Orthorhombic Zn3Si from first principles

Zn3Si was built from Cu3Si (Cmmm) by replacing Cu by Zn.

How was it computed?
We optimised the atoms and lattice with plane-wave r2SCAN, keeping the symmetry. For comparison we relaxed it with PBEsol.

Computing times, on virtual CPUs of a shared AMD EPYC server
Method | k-points | One run
r2SCAN | 9×9×13 | 50 s on 1 CPU
PBEsol | 9×9×13 | 26 s on 1 CPU
r2SCAN+SOC | 9×9×13 | 78 s on 1 CPU
HSE06 | 7×7×11 | 61 s on 2 CPUs
One run is the wall time to compute the 4-atom cell from scratch, at fixed geometry with those k-points, plus any analysis of its bands, orbitals and charges, which differs between methods.

The plasma energy is the unscreened one, from the bands' slopes on the Fermi surface, which was sampled on a fine grid of its own, and not on the k-mesh. It is not the plasmon's energy, which is shifted by transitions between bands. Among metals that have been measured, Drude fits to optical data mostly come within 10% of such values for simple and noble metals. They are up to about 40% lower for transition metals and their compounds, and lower still for strongly correlated ones. The mean over directions is a root mean square. The product ρλ of resistivity and mean free path follows from the Fermi surface alone, which was sampled on a fine grid of its own, and not on the k-mesh. It assumes one mean free path λ for all electrons, and gives neither ρ nor λ by itself. The smaller it is, the less resistivity a thin film's or wire's surfaces add. As a guide to real films it is rough: among metals that have been measured, fits to resistivity against thickness match it for some, and are larger for most, at times tenfold. The mean over directions is a harmonic one.

Where are the atoms?
The crystal is orthorhombic (Cmmm). Its primitive cell in extended XYZ format, in Å:
4
Lattice="2.8049 -3.8828 0 2.8049 3.8828 0 0 0 2.6786" pbc="T T T"
Si 2.805 0 0
Zn 0 0 0
Zn 1.402 1.941 1.339
Zn 1.402 -1.941 1.339

What is known of its stability?
At 0 K, PBEsol finds an imaginary vibration in a supercell of 864 atoms, which may only come from too few k-points. In r2SCAN it is unstable against its elements.

What does the calculation predict?
Property | Method and value
Formation energy (eV/atom) | r2SCAN gives 0.219, PBEsol gives 0.142
Volume per atom (Å³) | r2SCAN gives 14.59, PBEsol gives 14.41
Drude plasma energy (mean over directions), in eV | r2SCAN gives 11.34, PBEsol gives 11.18
Resistivity times mean free path, ρλ (mean over directions), in 10⁻¹⁶ Ω m² | r2SCAN gives 6.26, PBEsol gives 6.20

It has no band gap in r2SCAN, and the states at the Fermi level are mainly Zn p, Si p and Zn s. It has none in HSE06 either. The machine-learned potential MACE-MPA-0 has no result, as it relaxes the crystal to another structure.